Relaxed structures: Nb3V3As2

A uniaxial stress strained Nb3V3As2 along [11-20]. Positive strain is tensile. Indices refer to the conventional cell of the ordered crystal (R32). On the cubic axes of the simpler crystal in which V and Nb aren't told apart, [11-20] is of the type <110>. The atoms and the rest of the lattice relaxed, so that the only stress is the imposed one.

Nb3V3As2 (R32), relaxed in PBE (GPAW):
{"group": "R32", "cell": {"a": 7.011, "c": 8.57}, "sites": [["As", "6c", 0, 0, 0.2569], ["Nb", "9d", 0, 0.7504, 0], ["V", "9e", 0, 0.2509, 0.5]]}

Nb3V3As2 (R32), -0.8% uniaxial strain along [11-20], relaxed in PBE (GPAW):
{"group": "C2", "cell": {"a": 7.024, "b": 6.955, "c": 4.962, "beta": 90.13}, "sites": [["As", "4c", 0.2436, 0.4994, 0.7428], ["Nb", "2a", 0, 0.25, 0], ["Nb", "4c", 0.1247, 0.8755, 0.7505], ["V", "2b", 0, 0.2495, 0.5], ["V", "4c", 0.1252, 0.6253, 0.2493]]}

Nb3V3As2 (R32), +0.8% uniaxial strain along [11-20], relaxed in PBE (GPAW):
{"group": "C2", "cell": {"a": 6.98, "b": 7.067, "c": 4.946, "beta": 90.07}, "sites": [["As", "4c", 0.2426, 0.5006, 0.7434], ["Nb", "2a", 0, 0.2492, 0], ["Nb", "4c", 0.1248, 0.8749, 0.7503], ["V", "2b", 0, 0.2488, 0.5], ["V", "4c", 0.1256, 0.6254, 0.249]]}

Nb3V3As2 (R32), +1.6% uniaxial strain along [11-20], relaxed in PBE (GPAW):
{"group": "C2", "cell": {"a": 6.958, "b": 7.123, "c": 4.938, "beta": 90.04}, "sites": [["As", "4c", 0.2422, 0.5013, 0.7436], ["Nb", "2a", 0, 0.2489, 0], ["Nb", "4c", 0.1249, 0.8746, 0.7502], ["V", "2b", 0, 0.2485, 0.5], ["V", "4c", 0.1258, 0.6254, 0.2489]]}

Nb3V3As2 (R32), +1.6% uniaxial strain along [11-20], other dimensions held, relaxed in PBE (GPAW):
{"group": "C2", "cell": {"a": 7.002, "b": 7.123, "c": 4.954, "beta": 90.1}, "sites": [["As", "4c", 0.2424, 0.501, 0.7436], ["Nb", "2a", 0, 0.249, 0], ["Nb", "4c", 0.1248, 0.8748, 0.7503], ["V", "2b", 0, 0.2486, 0.5], ["V", "4c", 0.1257, 0.6255, 0.2488]]}
